Relaxed structures: Tl2ZrBr6

In Tl2ZrBr6, every Zr atom was replaced by Ti or Hf. Each began in the structure of Tl2ZrBr6, and the atoms and the lattice relaxed within its symmetry.

Tl2TiBr6 (C2/m), relaxed in PBEsol:
{"group": "C2/m", "cell": {"a": 12.326, "b": 7.173, "c": 7.46, "beta": 126.47}, "sites": [["Br", "4i", 0.2456, 0, 0.3088], ["Br", "8j", 0.036, 0.2451, 0.8017], ["Ti", "2a", 0, 0, 0], ["Tl", "4i", 0.2445, 0, 0.7476]]}

Tl2TiBr6 (C2/m), relaxed in r2SCAN:
{"group": "C2/m", "cell": {"a": 12.618, "b": 7.333, "c": 7.525, "beta": 126.12}, "sites": [["Br", "4i", 0.2422, 0, 0.2975], ["Br", "8j", 0.0304, 0.2419, 0.796], ["Ti", "2a", 0, 0, 0], ["Tl", "4i", 0.2469, 0, 0.7497]]}

Tl2HfBr6 (C2/m), relaxed in PBEsol:
{"group": "C2/m", "cell": {"a": 12.666, "b": 7.323, "c": 7.566, "beta": 126.06}, "sites": [["Br", "4i", 0.2464, 0, 0.3207], ["Br", "8j", 0.0412, 0.2492, 0.802], ["Hf", "2a", 0, 0, 0], ["Tl", "4i", 0.2447, 0, 0.7562]]}

Tl2TiBr6 (C2/m), held on the lattice of Tl2ZrBr6, relaxed in HSE06:
{"group": "C2/m", "cell": {"a": 13.175, "b": 7.592, "c": 7.804, "beta": 125.1}, "sites": [["Br", "4i", 0.2242, 0, 0.2993], ["Br", "8j", 0.0423, 0.2339, 0.8199], ["Ti", "2a", 0, 0, 0], ["Tl", "4i", 0.2493, 0, 0.7704]]}

Tl2TiBr6 (C2/m), held on the lattice of Tl2ZrBr6, relaxed in PBEsol:
{"group": "C2/m", "cell": {"a": 12.709, "b": 7.329, "c": 7.585, "beta": 126.16}, "sites": [["Br", "4i", 0.2359, 0, 0.3115], ["Br", "8j", 0.0415, 0.2413, 0.8125], ["Ti", "2a", 0, 0, 0], ["Tl", "4i", 0.2442, 0, 0.7605]]}

Tl2TiBr6 (C2/m), held on the lattice of Tl2ZrBr6, relaxed in r2SCAN:
{"group": "C2/m", "cell": {"a": 12.929, "b": 7.484, "c": 7.697, "beta": 126.08}, "sites": [["Br", "4i", 0.2351, 0, 0.3016], ["Br", "8j", 0.0364, 0.2382, 0.808], ["Ti", "2a", 0, 0, 0], ["Tl", "4i", 0.2473, 0, 0.7589]]}
